Relaxed structures: Cd3Zn5S4Se4

In Cd3Zn5S4Se4, one Se atom in 12 (site 1 of 4) was replaced by P, Sb or I. All runs used one cell of 48 atoms, in which the atoms and the lattice relaxed.

Cd3Zn5S4Se4 (P3m1), relaxed in GAM (VASP):
{"group": "P3m1", "cell": {"a": 4.125, "c": 27.242}, "sites": [["Cd", "1b", "1/3", "2/3", 0.1176], ["Cd", "1c", "2/3", "1/3", 0.26], ["Cd", "1c", "2/3", "1/3", 0.8631], ["S", "1b", "1/3", "2/3", 0.0225], ["S", "1b", "1/3", "2/3", 0.295], ["S", "1b", "1/3", "2/3", 0.6544], ["S", "1c", "2/3", "1/3", 0.768], ["Se", "1a", 0, 0, 0.4129], ["Se", "1a", 0, 0, 0.905], ["Se", "1c", "2/3", "1/3", 0.1604], ["Se", "1c", "2/3", "1/3", 0.5364], ["Zn", "1a", 0, 0, 0.5052], ["Zn", "1a", 0, 0, 0.9968], ["Zn", "1b", "1/3", "2/3", 0.3818], ["Zn", "1b", "1/3", "2/3", 0.7416], ["Zn", "1c", "2/3", "1/3", 0.6287]]}

Cd3Zn5S4Se4 (P3m1), relaxed in r2SCAN+D3(BJ) (our DFT code):
{"group": "P3m1", "cell": {"a": 3.99, "c": 26.533}, "sites": [["Cd", "1b", "1/3", "2/3", 0.1172], ["Cd", "1c", "2/3", "1/3", 0.2596], ["Cd", "1c", "2/3", "1/3", 0.862], ["S", "1b", "1/3", "2/3", 0.0224], ["S", "1b", "1/3", "2/3", 0.296], ["S", "1b", "1/3", "2/3", 0.6535], ["S", "1c", "2/3", "1/3", 0.7673], ["Se", "1a", 0, 0, 0.4138], ["Se", "1a", 0, 0, 0.9055], ["Se", "1c", "2/3", "1/3", 0.161], ["Se", "1c", "2/3", "1/3", 0.5363], ["Zn", "1a", 0, 0, 0.5055], ["Zn", "1a", 0, 0, 0.9971], ["Zn", "1b", "1/3", "2/3", 0.3831], ["Zn", "1b", "1/3", "2/3", 0.7412], ["Zn", "1c", "2/3", "1/3", 0.6282]]}

P substituting for Se (site 1 of 4) in Cd3Zn5S4Se4 (P3m1), 1 in 12, relaxed in r2SCAN (our DFT code):
{"group": "P31m", "cell": {"a": 6.925, "c": 26.709}, "sites": [["Cd", "3c", 0, 0.3315, 0.7395], ["Cd", "3c", 0, 0.3333, 0.1382], ["Cd", "3c", 0, 0.6667, 0.8826], ["P", "1a", 0, 0, 0.5854], ["S", "3c", 0, 0.3333, 0.2325], ["S", "3c", 0, 0.6652, 0.7034], ["S", "3c", 0, 0.6666, 0.9772], ["S", "3c", 0, 0.6667, 0.3465], ["Se", "1a", 0, 0, 0.0943], ["Se", "2b", "1/3", "2/3", 0.0943], ["Se", "2b", "1/3", "2/3", 0.5868], ["Se", "3c", 0, 0.332, 0.464], ["Se", "3c", 0, 0.3333, 0.8385], ["Zn", "1a", 0, 0, 0.003], ["Zn", "1a", 0, 0, 0.4994], ["Zn", "2b", "1/3", "2/3", 0.003], ["Zn", "2b", "1/3", "2/3", 0.495], ["Zn", "3c", 0, 0.3333, 0.3726], ["Zn", "3c", 0, 0.6667, 0.2593], ["Zn", "3c", 0, 0.6851, 0.6158]]}

P substituting for Se (site 1 of 4) in Cd3Zn5S4Se4 (P3m1), 1 in 12, relaxed in PBEsol (our DFT code):
{"group": "P31m", "cell": {"a": 6.875, "c": 26.51}, "sites": [["Cd", "3c", 0, 0.3313, 0.7396], ["Cd", "3c", 0, 0.3333, 0.1383], ["Cd", "3c", 0, 0.6667, 0.8828], ["P", "1a", 0, 0, 0.5856], ["S", "3c", 0, 0.3334, 0.2324], ["S", "3c", 0, 0.665, 0.7038], ["S", "3c", 0, 0.6666, 0.9772], ["S", "3c", 0, 0.6668, 0.3464], ["Se", "1a", 0, 0, 0.0943], ["Se", "2b", "1/3", "2/3", 0.0943], ["Se", "2b", "1/3", "2/3", 0.5871], ["Se", "3c", 0, 0.3318, 0.464], ["Se", "3c", 0, 0.3333, 0.8386], ["Zn", "1a", 0, 0, 0.0027], ["Zn", "1a", 0, 0, 0.4993], ["Zn", "2b", "1/3", "2/3", 0.0027], ["Zn", "2b", "1/3", "2/3", 0.4951], ["Zn", "3c", 0, 0.3334, 0.3724], ["Zn", "3c", 0, 0.6667, 0.2589], ["Zn", "3c", 0, 0.6847, 0.616]]}

P substituting for Se (site 1 of 4) in Cd3Zn5S4Se4 (P3m1), 1 in 12, relaxed in GAM (VASP):
{"group": "P31m", "cell": {"a": 7.117, "c": 27.287}, "sites": [["Cd", "3c", 0, 0.3325, 0.7389], ["Cd", "3c", 0, 0.3333, 0.1375], ["Cd", "3c", 0, 0.6668, 0.8826], ["P", "1a", 0, 0, 0.5861], ["S", "3c", 0, 0.3333, 0.2318], ["S", "3c", 0, 0.6663, 0.7045], ["S", "3c", 0, 0.6666, 0.3455], ["S", "3c", 0, 0.6667, 0.9773], ["Se", "1a", 0, 0, 0.0946], ["Se", "2b", "1/3", "2/3", 0.0947], ["Se", "2b", "1/3", "2/3", 0.5872], ["Se", "3c", 0, 0.3321, 0.4637], ["Se", "3c", 0, 0.3334, 0.8394], ["Zn", "1a", 0, 0, 0.0031], ["Zn", "1a", 0, 0, 0.5007], ["Zn", "2b", "1/3", "2/3", 0.0031], ["Zn", "2b", "1/3", "2/3", 0.4952], ["Zn", "3c", 0, 0.3331, 0.372], ["Zn", "3c", 0, 0.6662, 0.259], ["Zn", "3c", 0, 0.6908, 0.6165]]}

P substituting for Se (site 1 of 4) in Cd3Zn5S4Se4 (P3m1), 1 in 12, relaxed in r2SCAN+D3(BJ) (our DFT code):
{"group": "P31m", "cell": {"a": 6.882, "c": 26.593}, "sites": [["Cd", "3c", 0, 0.3313, 0.7395], ["Cd", "3c", 0, 0.3333, 0.1385], ["Cd", "3c", 0, 0.6667, 0.8828], ["P", "1a", 0, 0, 0.5852], ["S", "3c", 0, 0.3333, 0.2327], ["S", "3c", 0, 0.665, 0.7032], ["S", "3c", 0, 0.6666, 0.9773], ["S", "3c", 0, 0.6667, 0.3465], ["Se", "1a", 0, 0, 0.0942], ["Se", "2b", "1/3", "2/3", 0.0943], ["Se", "2b", "1/3", "2/3", 0.5867], ["Se", "3c", 0, 0.3319, 0.4639], ["Se", "3c", 0, 0.3333, 0.8384], ["Zn", "1a", 0, 0, 0.003], ["Zn", "1a", 0, 0, 0.4992], ["Zn", "2b", "1/3", "2/3", 0.003], ["Zn", "2b", "1/3", "2/3", 0.495], ["Zn", "3c", 0, 0.3333, 0.3726], ["Zn", "3c", 0, 0.6667, 0.2593], ["Zn", "3c", 0, 0.6849, 0.6157]]}

P substituting for Se (site 1 of 4) in Cd3Zn5S4Se4 (P3m1), 1 in 12, relaxed in HSE06 (our DFT code):
{"group": "P31m", "cell": {"a": 6.967, "c": 26.777}, "sites": [["Cd", "3c", 0, 0.3318, 0.7403], ["Cd", "3c", 0, 0.3333, 0.1373], ["Cd", "3c", 0, 0.6667, 0.8822], ["P", "1a", 0, 0, 0.5857], ["S", "3c", 0, 0.3333, 0.2316], ["S", "3c", 0, 0.6655, 0.705], ["S", "3c", 0, 0.6667, 0.9768], ["S", "3c", 0, 0.6667, 0.346], ["Se", "1a", 0, 0, 0.0945], ["Se", "2b", "1/3", "2/3", 0.0945], ["Se", "2b", "1/3", "2/3", 0.5872], ["Se", "3c", 0, 0.3323, 0.464], ["Se", "3c", 0, 0.3333, 0.8392], ["Zn", "1a", 0, 0, 0.0028], ["Zn", "1a", 0, 0, 0.499], ["Zn", "2b", "1/3", "2/3", 0.0028], ["Zn", "2b", "1/3", "2/3", 0.4948], ["Zn", "3c", 0, 0.3333, 0.3721], ["Zn", "3c", 0, 0.6667, 0.2585], ["Zn", "3c", 0, 0.6844, 0.6172]]}

Sb substituting for Se (site 1 of 4) in Cd3Zn5S4Se4 (P3m1), 1 in 12, relaxed in r2SCAN (our DFT code):
{"group": "P31m", "cell": {"a": 6.962, "c": 26.842}, "sites": [["Cd", "3c", 0, 0.3288, 0.743], ["Cd", "3c", 0, 0.3334, 0.1372], ["Cd", "3c", 0, 0.6665, 0.8841], ["S", "3c", 0, 0.3337, 0.2314], ["S", "3c", 0, 0.6613, 0.7071], ["S", "3c", 0, 0.6666, 0.9783], ["S", "3c", 0, 0.6683, 0.3443], ["Sb", "1a", 0, 0, 0.5846], ["Se", "1a", 0, 0, 0.0945], ["Se", "2b", "1/3", "2/3", 0.0945], ["Se", "2b", "1/3", "2/3", 0.5861], ["Se", "3c", 0, 0.3329, 0.841], ["Se", "3c", 0, 0.3369, 0.4609], ["Zn", "1a", 0, 0, 0.0035], ["Zn", "1a", 0, 0, 0.4899], ["Zn", "2b", "1/3", "2/3", 0.0036], ["Zn", "2b", "1/3", "2/3", 0.4928], ["Zn", "3c", 0, 0.336, 0.3696], ["Zn", "3c", 0, 0.6568, 0.6207], ["Zn", "3c", 0, 0.6672, 0.2573]]}

Sb substituting for Se (site 1 of 4) in Cd3Zn5S4Se4 (P3m1), 1 in 12, relaxed in PBEsol (our DFT code):
{"group": "P31m", "cell": {"a": 6.911, "c": 26.642}, "sites": [["Cd", "3c", 0, 0.3287, 0.7432], ["Cd", "3c", 0, 0.3334, 0.1372], ["Cd", "3c", 0, 0.6665, 0.8843], ["S", "3c", 0, 0.3337, 0.2312], ["S", "3c", 0, 0.6614, 0.7075], ["S", "3c", 0, 0.6665, 0.9783], ["S", "3c", 0, 0.6684, 0.3442], ["Sb", "1a", 0, 0, 0.5847], ["Se", "1a", 0, 0, 0.0944], ["Se", "2b", "1/3", "2/3", 0.0945], ["Se", "2b", "1/3", "2/3", 0.5862], ["Se", "3c", 0, 0.3328, 0.8411], ["Se", "3c", 0, 0.3369, 0.4608], ["Zn", "1a", 0, 0, 0.0032], ["Zn", "1a", 0, 0, 0.4897], ["Zn", "2b", "1/3", "2/3", 0.0033], ["Zn", "2b", "1/3", "2/3", 0.493], ["Zn", "3c", 0, 0.336, 0.3692], ["Zn", "3c", 0, 0.6566, 0.6211], ["Zn", "3c", 0, 0.6673, 0.2569]]}

Sb substituting for Se (site 1 of 4) in Cd3Zn5S4Se4 (P3m1), 1 in 12, relaxed in GAM (VASP):
{"group": "P31m", "cell": {"a": 7.161, "c": 27.447}, "sites": [["Cd", "3c", 0, 0.3308, 0.7432], ["Cd", "3c", 0, 0.3333, 0.1367], ["Cd", "3c", 0, 0.6666, 0.8839], ["S", "3c", 0, 0.3335, 0.2309], ["S", "3c", 0, 0.6627, 0.7083], ["S", "3c", 0, 0.6666, 0.9782], ["S", "3c", 0, 0.668, 0.3433], ["Sb", "1a", 0, 0, 0.5849], ["Se", "1a", 0, 0, 0.095], ["Se", "2b", "1/3", "2/3", 0.095], ["Se", "2b", "1/3", "2/3", 0.5867], ["Se", "3c", 0, 0.3329, 0.8419], ["Se", "3c", 0, 0.3368, 0.4602], ["Zn", "1a", 0, 0, 0.0038], ["Zn", "1a", 0, 0, 0.4902], ["Zn", "2b", "1/3", "2/3", 0.0038], ["Zn", "2b", "1/3", "2/3", 0.4918], ["Zn", "3c", 0, 0.3365, 0.3686], ["Zn", "3c", 0, 0.6582, 0.622], ["Zn", "3c", 0, 0.667, 0.257]]}

Sb substituting for Se (site 1 of 4) in Cd3Zn5S4Se4 (P3m1), 1 in 12, relaxed in r2SCAN+D3(BJ) (our DFT code):
{"group": "P31m", "cell": {"a": 6.919, "c": 26.724}, "sites": [["Cd", "3c", 0, 0.3284, 0.743], ["Cd", "3c", 0, 0.3334, 0.1375], ["Cd", "3c", 0, 0.6665, 0.8843], ["S", "3c", 0, 0.3337, 0.2315], ["S", "3c", 0, 0.6611, 0.7069], ["S", "3c", 0, 0.6666, 0.9784], ["S", "3c", 0, 0.6684, 0.3444], ["Sb", "1a", 0, 0, 0.5844], ["Se", "1a", 0, 0, 0.0944], ["Se", "2b", "1/3", "2/3", 0.0944], ["Se", "2b", "1/3", "2/3", 0.5859], ["Se", "3c", 0, 0.3329, 0.8409], ["Se", "3c", 0, 0.337, 0.4608], ["Zn", "1a", 0, 0, 0.0035], ["Zn", "1a", 0, 0, 0.4897], ["Zn", "2b", "1/3", "2/3", 0.0035], ["Zn", "2b", "1/3", "2/3", 0.4929], ["Zn", "3c", 0, 0.336, 0.3696], ["Zn", "3c", 0, 0.6567, 0.6206], ["Zn", "3c", 0, 0.6672, 0.2574]]}

Sb substituting for Se (site 1 of 4) in Cd3Zn5S4Se4 (P3m1), 1 in 12, relaxed in HSE06 (our DFT code):
{"group": "P31m", "cell": {"a": 7.002, "c": 26.914}, "sites": [["Cd", "3c", 0, 0.3296, 0.7435], ["Cd", "3c", 0, 0.3334, 0.1364], ["Cd", "3c", 0, 0.6665, 0.8837], ["S", "3c", 0, 0.3336, 0.2305], ["S", "3c", 0, 0.6621, 0.7085], ["S", "3c", 0, 0.6666, 0.9778], ["S", "3c", 0, 0.6682, 0.3439], ["Sb", "1a", 0, 0, 0.5849], ["Se", "1a", 0, 0, 0.0946], ["Se", "2b", "1/3", "2/3", 0.0946], ["Se", "2b", "1/3", "2/3", 0.5867], ["Se", "3c", 0, 0.3328, 0.8416], ["Se", "3c", 0, 0.3371, 0.4609], ["Zn", "1a", 0, 0, 0.0033], ["Zn", "1a", 0, 0, 0.4897], ["Zn", "2b", "1/3", "2/3", 0.0033], ["Zn", "2b", "1/3", "2/3", 0.4928], ["Zn", "3c", 0, 0.336, 0.3693], ["Zn", "3c", 0, 0.6565, 0.6218], ["Zn", "3c", 0, 0.6672, 0.2567]]}

I substituting for Se (site 1 of 4) in Cd3Zn5S4Se4 (P3m1), 1 in 12, relaxed in r2SCAN (our DFT code):
{"group": "P31m", "cell": {"a": 6.993, "c": 26.922}, "sites": [["Cd", "3c", 0, 0.3333, 0.1372], ["Cd", "3c", 0, 0.3342, 0.7451], ["Cd", "3c", 0, 0.6662, 0.8856], ["I", "1a", 0, 0, 0.585], ["S", "3c", 0, 0.3335, 0.232], ["S", "3c", 0, 0.6662, 0.7065], ["S", "3c", 0, 0.6666, 0.9795], ["S", "3c", 0, 0.6676, 0.3444], ["Se", "1a", 0, 0, 0.0954], ["Se", "2b", "1/3", "2/3", 0.0954], ["Se", "2b", "1/3", "2/3", 0.5842], ["Se", "3c", 0, 0.3328, 0.842], ["Se", "3c", 0, 0.3374, 0.4604], ["Zn", "1a", 0, 0, 0.0042], ["Zn", "1a", 0, 0, 0.4804], ["Zn", "2b", "1/3", "2/3", 0.0042], ["Zn", "2b", "1/3", "2/3", 0.4909], ["Zn", "3c", 0, 0.3353, 0.367], ["Zn", "3c", 0, 0.6238, 0.6233], ["Zn", "3c", 0, 0.6669, 0.2561]]}

I substituting for Se (site 1 of 4) in Cd3Zn5S4Se4 (P3m1), 1 in 12, relaxed in PBEsol (our DFT code):
{"group": "P31m", "cell": {"a": 6.945, "c": 26.683}, "sites": [["Cd", "3c", 0, 0.3333, 0.1372], ["Cd", "3c", 0, 0.3349, 0.7451], ["Cd", "3c", 0, 0.666, 0.8856], ["I", "1a", 0, 0, 0.5853], ["S", "3c", 0, 0.3335, 0.2318], ["S", "3c", 0, 0.6666, 0.9793], ["S", "3c", 0, 0.6669, 0.7073], ["S", "3c", 0, 0.6676, 0.3443], ["Se", "1a", 0, 0, 0.0953], ["Se", "2b", "1/3", "2/3", 0.0953], ["Se", "2b", "1/3", "2/3", 0.5843], ["Se", "3c", 0, 0.3327, 0.8421], ["Se", "3c", 0, 0.3376, 0.4603], ["Zn", "1a", 0, 0, 0.0038], ["Zn", "1a", 0, 0, 0.481], ["Zn", "2b", "1/3", "2/3", 0.0038], ["Zn", "2b", "1/3", "2/3", 0.4909], ["Zn", "3c", 0, 0.335, 0.3667], ["Zn", "3c", 0, 0.6262, 0.6234], ["Zn", "3c", 0, 0.6669, 0.2558]]}

I substituting for Se (site 1 of 4) in Cd3Zn5S4Se4 (P3m1), 1 in 12, relaxed in GAM (VASP):
{"group": "P31m", "cell": {"a": 7.196, "c": 27.55}, "sites": [["Cd", "3c", 0, 0.3333, 0.1363], ["Cd", "3c", 0, 0.3335, 0.7447], ["Cd", "3c", 0, 0.6664, 0.8843], ["I", "1a", 0, 0, 0.5864], ["S", "3c", 0, 0.3334, 0.2314], ["S", "3c", 0, 0.6651, 0.7079], ["S", "3c", 0, 0.6666, 0.9782], ["S", "3c", 0, 0.6674, 0.3437], ["Se", "1a", 0, 0, 0.0952], ["Se", "2b", "1/3", "2/3", 0.0952], ["Se", "2b", "1/3", "2/3", 0.5865], ["Se", "3c", 0, 0.3329, 0.842], ["Se", "3c", 0, 0.3367, 0.4607], ["Zn", "1a", 0, 0, 0.0036], ["Zn", "1a", 0, 0, 0.4804], ["Zn", "2b", "1/3", "2/3", 0.0037], ["Zn", "2b", "1/3", "2/3", 0.4912], ["Zn", "3c", 0, 0.3366, 0.3667], ["Zn", "3c", 0, 0.6214, 0.6253], ["Zn", "3c", 0, 0.6667, 0.2563]]}

I substituting for Se (site 1 of 4) in Cd3Zn5S4Se4 (P3m1), 1 in 12, relaxed in r2SCAN+D3(BJ) (our DFT code):
{"group": "P31m", "cell": {"a": 6.95, "c": 26.792}, "sites": [["Cd", "3c", 0, 0.3333, 0.1376], ["Cd", "3c", 0, 0.3345, 0.7451], ["Cd", "3c", 0, 0.6661, 0.8859], ["I", "1a", 0, 0, 0.5847], ["S", "3c", 0, 0.3335, 0.2323], ["S", "3c", 0, 0.6666, 0.7062], ["S", "3c", 0, 0.6666, 0.9797], ["S", "3c", 0, 0.6676, 0.3446], ["Se", "1a", 0, 0, 0.0954], ["Se", "2b", "1/3", "2/3", 0.0954], ["Se", "2b", "1/3", "2/3", 0.5837], ["Se", "3c", 0, 0.3328, 0.8419], ["Se", "3c", 0, 0.3375, 0.4602], ["Zn", "1a", 0, 0, 0.0042], ["Zn", "1a", 0, 0, 0.4806], ["Zn", "2b", "1/3", "2/3", 0.0042], ["Zn", "2b", "1/3", "2/3", 0.4906], ["Zn", "3c", 0, 0.3352, 0.3669], ["Zn", "3c", 0, 0.6242, 0.6229], ["Zn", "3c", 0, 0.6669, 0.2563]]}

I substituting for Se (site 1 of 4) in Cd3Zn5S4Se4 (P3m1), 1 in 12, relaxed in HSE06 (our DFT code):
{"group": "P31m", "cell": {"a": 7.039, "c": 26.962}, "sites": [["Cd", "3c", 0, 0.3333, 0.1364], ["Cd", "3c", 0, 0.334, 0.7454], ["Cd", "3c", 0, 0.6661, 0.885], ["I", "1a", 0, 0, 0.5856], ["S", "3c", 0, 0.3335, 0.2312], ["S", "3c", 0, 0.6659, 0.7079], ["S", "3c", 0, 0.6666, 0.979], ["S", "3c", 0, 0.6676, 0.344], ["Se", "1a", 0, 0, 0.0957], ["Se", "2b", "1/3", "2/3", 0.0957], ["Se", "2b", "1/3", "2/3", 0.5849], ["Se", "3c", 0, 0.3328, 0.8425], ["Se", "3c", 0, 0.3373, 0.4604], ["Zn", "1a", 0, 0, 0.0039], ["Zn", "1a", 0, 0, 0.4803], ["Zn", "2b", "1/3", "2/3", 0.004], ["Zn", "2b", "1/3", "2/3", 0.4909], ["Zn", "3c", 0, 0.3354, 0.3666], ["Zn", "3c", 0, 0.6241, 0.624], ["Zn", "3c", 0, 0.6669, 0.2558]]}
